Monoclinic Cr4CoIr3C2 from first principles

Cr4CoIr3C2 was derived from Cr2Rh2C (R-3m) by replacing Rh by Ir, then replacing 25% of the Ir by Co in an ordered pattern.

VASP relaxed the cell in PBEsol, with PBE PAW potentials (C, Cr_pv, Co, Ir), a 520 eV cutoff, Gaussian smearing of 0.1 eV. A copy was also relaxed with the machine-learned potential SevenNet-l3i5.

Computing times, on virtual CPUs of a shared Intel Xeon server
Method | k-points | One run
PBEsol (VASP) | 11×7×11 | 6.2 min on 16 CPUs
SevenNet-l3i5 | n/a | 1.3 s on 1 CPU
One run is the wall time to compute the 10-atom cell from scratch, at fixed geometry with those k-points, plus any analysis of its bands, orbitals and charges, which differs between methods.

The formation energy's elemental references include diamond-cubic C. The density of states is a broadened average over interpolated bands, and can be 20% or more from the value at the Fermi level itself. The spins were started parallel, and another order may lie lower.

Property | PBEsol | SevenNet-l3i5
Formation energy (eV/atom) | −0.143 | −0.167
Spin moment per atom (μB) | 0.03 | n/a
Volume per atom (Å³) | 10.83 | 11.26
Bulk modulus (GPa) | n/a | 275
Density of states within 0.4 eV of E_F (states/eV per atom) | 0.91 | n/a

It has no band gap in PBEsol, and the states at the Fermi level are mainly Cr d and Ir d.

At 0 K, SevenNet-l3i5 finds no imaginary vibration at the zone centre. Its PBEsol energy of mixing from Cr2Ir2C and Cr2Co2C in the R-3m structure is −6 meV/atom.

The crystal is monoclinic (Cm). Its primitive cell in POSCAR format:
Cr4CoIr3C2
1.0
-2.6987 0 0
0 -4.6522 -0.0007
1.3493 0.7766 8.624
C Cr Co Ir
2 4 1 3
Direct
0.0006 0.0006 0.0012
0.5007 0.4998 0.0015
0.0674 0.6907 0.1349
0.5679 0.1868 0.1359
0.9344 0.3116 0.8688
0.4334 0.8118 0.8667
0.1837 0.0623 0.3675
0.6831 0.561 0.3662
0.8139 0.9404 0.6278
0.3147 0.4352 0.6295